Relaxed structures: W2TiMoTe8

One point defect at a time was put into W2TiMoTe8: Mo-on-Te antisite (site 2 of 4); Te vacancy (site 4 of 4); Te interstitial. The perfect cell has 36 atoms. Its lattice was held, and the atoms relaxed.

A neutral Mo-on-Te antisite (site 2 of 4) in W2TiMoTe8 (P-6m2), 36-atom cell, relaxed in r2SCAN+rVV10:
{"group": "P31m", "cell": {"a": 6.21, "c": 28.239}, "sites": [["Mo", "1a", 0, 0, 0.6807], ["Mo", "1a", 0, 0, 0.9983], ["Mo", "2b", "1/3", "2/3", 0.9986], ["Te", "1a", 0, 0, 0.1889], ["Te", "1a", 0, 0, 0.3153], ["Te", "1a", 0, 0, 0.8145], ["Te", "2b", "1/3", "2/3", 0.1889], ["Te", "2b", "1/3", "2/3", 0.3152], ["Te", "2b", "1/3", "2/3", 0.6823], ["Te", "2b", "1/3", "2/3", 0.8039], ["Te", "3c", 0, 0.6632, 0.4418], ["Te", "3c", 0, 0.6656, 0.9355], ["Te", "3c", 0, 0.6671, 0.0616], ["Te", "3c", 0, 0.6732, 0.5698], ["Ti", "1a", 0, 0, 0.5032], ["Ti", "2b", "1/3", "2/3", 0.5065], ["W", "3c", 0, 0.6668, 0.2521], ["W", "3c", 0, 0.7092, 0.7419]]}

A neutral Mo-on-Te antisite (site 2 of 4) in W2TiMoTe8 (P-6m2), 36-atom cell, relaxed in rVV10:
{"group": "P31m", "cell": {"a": 6.303, "c": 28.3}, "sites": [["Mo", "1a", 0, 0, 0.0014], ["Mo", "1a", 0, 0, 0.3193], ["Mo", "2b", "1/3", "2/3", 0.001], ["Te", "1a", 0, 0, 0.1833], ["Te", "1a", 0, 0, 0.6839], ["Te", "1a", 0, 0, 0.8124], ["Te", "2b", "1/3", "2/3", 0.1942], ["Te", "2b", "1/3", "2/3", 0.3178], ["Te", "2b", "1/3", "2/3", 0.6841], ["Te", "2b", "1/3", "2/3", 0.8124], ["Te", "3c", 0, 0.3265, 0.4303], ["Te", "3c", 0, 0.3328, 0.937], ["Te", "3c", 0, 0.3347, 0.0652], ["Te", "3c", 0, 0.3369, 0.5598], ["Ti", "1a", 0, 0, 0.4981], ["Ti", "2b", "1/3", "2/3", 0.4943], ["W", "3c", 0, 0.2898, 0.2574], ["W", "3c", 0, 0.3332, 0.7482]]}

A neutral Te vacancy (site 4 of 4) in W2TiMoTe8 (P-6m2), 36-atom cell, relaxed in r2SCAN+rVV10:
35
Lattice="5.3778 3.1048 0 5.3778 -3.1048 0 0 0 -28.2387" pbc="T T T"
Mo 7.161 -2.071 -28.177
Mo 5.371 1.033 -28.177
Mo 8.955 1.035 -28.177
Te 5.37 -1.036 -26.399
Te 8.955 -1.036 -26.401
Te 7.162 2.069 -26.4
Te 1.788 1.032 -22.983
Te 5.369 1.039 -22.983
Te 8.951 1.032 -22.983
W 5.369 -1.035 -21.212
W 8.955 -1.035 -21.197
W 7.162 2.069 -21.197
Te 3.585 -2.066 -19.423
Te 7.154 -2.066 -19.424
Te 5.369 1.025 -19.424
Te 3.578 2.063 -16.116
Te 7.165 2.069 -16.115
Te 5.407 -1.068 -14.057
Ti 7.995 0.525 -14.057
Ti 2.564 0.591 -14.057
Ti 5.336 2.158 -14.057
Te 3.578 2.063 -11.999
Te 7.165 2.069 -12
Te 3.585 -2.066 -8.692
Te 7.154 -2.066 -8.69
Te 5.369 1.025 -8.691
W 5.369 -1.035 -6.902
W 8.955 -1.035 -6.917
W 7.162 2.069 -6.917
Te 1.788 1.032 -5.132
Te 5.369 1.039 -5.132
Te 8.951 1.032 -5.131
Te 5.37 -1.036 -1.716
Te 8.955 -1.036 -1.714
Te 7.162 2.069 -1.715

A neutral Te vacancy (site 4 of 4) in W2TiMoTe8 (P-6m2), 36-atom cell, relaxed in rVV10:
35
Lattice="5.4585 3.1514 0 5.4585 -3.1514 0 0 0 -28.2999" pbc="T T T"
Mo 7.269 -2.102 -28.238
Mo 5.451 1.048 -28.238
Mo 9.091 1.05 -28.238
Te 5.451 -1.052 -26.429
Te 9.09 -1.052 -26.431
Te 7.271 2.1 -26.431
Te 1.817 1.046 -23.048
Te 9.087 1.046 -23.049
Te 5.452 1.053 -23.048
W 5.451 -1.052 -21.246
W 9.092 -1.052 -21.23
W 7.272 2.098 -21.23
Te 3.642 -2.098 -19.424
Te 7.262 -2.097 -19.425
Te 5.453 1.038 -19.424
Te 3.64 2.089 -16.168
Te 7.281 2.098 -16.167
Te 5.513 -1.094 -14.088
Ti 8.067 0.514 -14.088
Ti 2.55 0.629 -14.088
Ti 5.407 2.234 -14.088
Te 3.64 2.089 -12.008
Te 7.281 2.098 -12.009
Te 3.642 -2.098 -8.752
Te 7.262 -2.097 -8.751
Te 5.453 1.038 -8.752
W 5.451 -1.052 -6.929
W 9.092 -1.052 -6.946
W 7.272 2.098 -6.946
Te 1.817 1.046 -5.128
Te 9.087 1.046 -5.127
Te 5.452 1.053 -5.127
Te 5.451 -1.052 -1.747
Te 9.09 -1.052 -1.744
Te 7.271 2.1 -1.745
